Relaxed structures: MoPd4

Films of MoPd4 with (10-11) faces were cut to different thicknesses. Each has the bulk's composition, and bare surfaces. Indices refer to the conventional cell of the ordered crystal (R-3m). On the cubic axes of the simpler crystal in which Mo and Pd aren't told apart, (10-11) is of the type {733}. The in-plane lattice was held at the bulk's, and all atoms relaxed.

MoPd4 (R-3m), relaxed in r2SCAN+D3(BJ)-ATM:
{"group": "R-3m", "cell": {"a": 2.755, "c": 33.889}, "sites": [["Mo", "3a", 0, 0, 0], ["Pd", "6c", 0, 0, 0.2005], ["Pd", "6c", 0, 0, 0.3984]]}

The (10-11) surface of MoPd4 (R-3m), 4.7 Å film, relaxed in r2SCAN:
10
Lattice="11.4418 0.0026 0 -0.3341 2.742 0 0 0 17.2588" pbc="T T F"
Pd 2.037 0.248 6.372
Pd 4.429 0.54 7.398
Mo 0.031 1.395 7.642
Pd 6.565 2.191 7.559
Pd 9.118 2.502 8.303
Pd 2.325 1.675 8.956
Mo 0.304 0.037 9.616
Pd 4.878 1.986 9.7
Pd 7.348 0.895 9.86
Pd 9.74 1.187 10.887

The (10-11) surface of MoPd4 (R-3m), 4.7 Å film, relaxed in PBEsol:
10
Lattice="11.3413 -0.0001 0 -0.3318 2.7232 0 0 0 17.2588" pbc="T T F"
Pd 2.035 0.248 6.392
Pd 4.417 0.538 7.398
Mo 0.027 1.385 7.623
Pd 6.521 2.176 7.578
Pd 9.04 2.483 8.348
Pd 2.301 1.662 8.91
Mo 0.304 0.037 9.636
Pd 4.82 1.969 9.681
Pd 7.256 0.884 9.861
Pd 9.638 1.174 10.867

The (10-11) surface of MoPd4 (R-3m), 4.7 Å film, relaxed in r2SCAN+D3(BJ)-ATM:
10
Lattice="11.4082 0.0023 0 -0.3331 2.7345 0 0 0 17.2588" pbc="T T F"
Pd 2.037 0.248 6.372
Pd 4.416 0.538 7.404
Mo 0.033 1.392 7.64
Pd 6.547 2.185 7.555
Pd 9.089 2.495 8.292
Pd 2.32 1.67 8.967
Mo 0.301 0.037 9.619
Pd 4.863 1.98 9.704
Pd 7.326 0.893 9.855
Pd 9.705 1.182 10.887

The (10-11) surface of MoPd4 (R-3m), 7.1 Å film, relaxed in r2SCAN:
15
Lattice="11.4418 0.0026 0 -0.3341 2.742 0 0 0 19.6287" pbc="T T F"
Pd 2.23 0.272 6.546
Pd 6.724 2.211 7.065
Mo 0.07 1.4 7.577
Pd 4.681 0.57 7.857
Pd 9.148 2.506 8.234
Pd 2.336 1.676 8.883
Pd 7.089 0.864 9.375
Mo 0.335 0.041 9.814
Pd 4.688 1.963 10.254
Pd 9.441 1.15 10.746
Pd 2.629 0.32 11.394
Pd 7.096 2.256 11.771
Mo 0.265 1.424 12.052
Pd 5.053 0.616 12.564
Pd 9.547 2.554 13.083

The (10-11) surface of MoPd4 (R-3m), 7.1 Å film, relaxed in PBEsol:
15
Lattice="11.3413 -0.0001 0 -0.3318 2.7232 0 0 0 19.6287" pbc="T T F"
Pd 2.228 0.271 6.565
Pd 6.662 2.193 7.089
Mo 0.065 1.39 7.561
Pd 4.645 0.566 7.875
Pd 9.066 2.486 8.26
Pd 2.311 1.663 8.883
Pd 7.028 0.856 9.38
Mo 0.332 0.04 9.814
Pd 4.645 1.948 10.249
Pd 9.362 1.141 10.746
Pd 2.607 0.318 11.369
Pd 7.028 2.238 11.754
Mo 0.266 1.414 12.067
Pd 5.011 0.61 12.54
Pd 9.445 2.533 13.064

The (10-11) surface of MoPd4 (R-3m), 7.1 Å film, relaxed in r2SCAN+D3(BJ)-ATM:
15
Lattice="11.4082 0.0023 0 -0.3331 2.7345 0 0 0 19.6287" pbc="T T F"
Pd 2.239 0.273 6.553
Pd 6.709 2.205 7.062
Mo 0.072 1.396 7.57
Pd 4.672 0.569 7.864
Pd 9.122 2.499 8.238
Pd 2.332 1.672 8.889
Pd 7.068 0.861 9.373
Mo 0.334 0.041 9.814
Pd 4.675 1.957 10.256
Pd 9.411 1.147 10.74
Pd 2.621 0.319 11.391
Pd 7.07 2.249 11.765
Mo 0.262 1.42 12.058
Pd 5.033 0.613 12.566
Pd 9.504 2.545 13.076

The (10-11) surface of MoPd4 (R-3m), 9.5 Å film, relaxed in r2SCAN:
20
Lattice="11.4418 0.0026 0 -0.3341 2.742 0 0 0 21.9985" pbc="T T F"
Pd 2.229 0.272 6.537
Pd 6.722 2.21 7.059
Mo 0.06 1.399 7.601
Pd 4.684 0.571 7.865
Pd 9.141 2.505 8.212
Pd 2.328 1.675 8.867
Pd 7.093 0.864 9.366
Mo 0.326 0.04 9.782
Pd 4.69 1.963 10.286
Pd 9.478 1.155 10.715
Pd 2.633 0.321 11.284
Pd 7.087 2.255 11.713
Mo 0.344 1.433 12.217
Pd 5.019 0.611 12.632
Pd 9.449 2.543 13.132
Pd 2.637 1.713 13.787
Pd 7.428 0.905 14.134
Mo 0.609 0.074 14.398
Pd 5.056 2.007 14.939
Pd 9.883 1.204 15.461

The (10-11) surface of MoPd4 (R-3m), 9.5 Å film, relaxed in PBEsol:
20
Lattice="11.3413 -0.0001 0 -0.3318 2.7232 0 0 0 21.9985" pbc="T T F"
Pd 2.226 0.271 6.57
Pd 6.657 2.193 7.092
Mo 0.06 1.389 7.596
Pd 4.647 0.566 7.89
Pd 9.057 2.485 8.244
Pd 2.308 1.663 8.881
Pd 7.031 0.857 9.379
Mo 0.32 0.039 9.791
Pd 4.653 1.949 10.285
Pd 9.389 1.144 10.721
Pd 2.616 0.319 11.277
Pd 7.02 2.237 11.713
Mo 0.343 1.424 12.207
Pd 4.974 0.606 12.619
Pd 9.365 2.523 13.118
Pd 2.616 1.7 13.754
Pd 7.358 0.896 14.109
Mo 0.604 0.074 14.403
Pd 5.016 1.993 14.907
Pd 9.779 1.191 15.429

The (10-11) surface of MoPd4 (R-3m), 9.5 Å film, relaxed in r2SCAN+D3(BJ)-ATM:
20
Lattice="11.4082 0.0023 0 -0.3331 2.7345 0 0 0 21.9985" pbc="T T F"
Pd 2.234 0.272 6.547
Pd 6.706 2.204 7.06
Mo 0.062 1.395 7.602
Pd 4.674 0.569 7.873
Pd 9.113 2.498 8.219
Pd 2.324 1.671 8.876
Pd 7.071 0.862 9.368
Mo 0.325 0.04 9.787
Pd 4.677 1.957 10.289
Pd 9.447 1.151 10.714
Pd 2.629 0.32 11.285
Pd 7.065 2.248 11.71
Mo 0.343 1.429 12.212
Pd 5.005 0.61 12.631
Pd 9.418 2.535 13.123
Pd 2.63 1.708 13.78
Pd 7.402 0.902 14.126
Mo 0.606 0.074 14.397
Pd 5.037 2.001 14.939
Pd 9.842 1.199 15.452
